Relaxed structures: GaAlBN3

In GaAlBN3, every N atom was replaced by P or As. Each began in the structure of GaAlBN3, and the atoms and the lattice relaxed within its symmetry.

GaAlBP3 (P3m1), relaxed in PBE (VASP):
{"group": "P3m1", "cell": {"a": 3.652, "c": 18.425}, "sites": [["Al", "1a", 0, 0, 0.9996], ["Al", "1c", "2/3", "1/3", 0.499], ["B", "1a", 0, 0, 0.3353], ["B", "1a", 0, 0, 0.6584], ["Ga", "1c", "2/3", "1/3", 0.1771], ["Ga", "1c", "2/3", "1/3", 0.8209], ["P", "1a", 0, 0, 0.2275], ["P", "1a", 0, 0, 0.5501], ["P", "1a", 0, 0, 0.8712], ["P", "1c", "2/3", "1/3", 0.0496], ["P", "1c", "2/3", "1/3", 0.3692], ["P", "1c", "2/3", "1/3", 0.6919]]}

GaAlBAs3 (P3m1), relaxed in PBE (VASP):
{"group": "P3m1", "cell": {"a": 3.829, "c": 19.242}, "sites": [["Al", "1a", 0, 0, 0.9999], ["Al", "1c", "2/3", "1/3", 0.4994], ["As", "1a", 0, 0, 0.226], ["As", "1a", 0, 0, 0.5491], ["As", "1a", 0, 0, 0.8717], ["As", "1c", "2/3", "1/3", 0.0488], ["As", "1c", "2/3", "1/3", 0.3697], ["As", "1c", "2/3", "1/3", 0.6928], ["B", "1a", 0, 0, 0.3354], ["B", "1a", 0, 0, 0.6588], ["Ga", "1c", "2/3", "1/3", 0.1765], ["Ga", "1c", "2/3", "1/3", 0.8219]]}
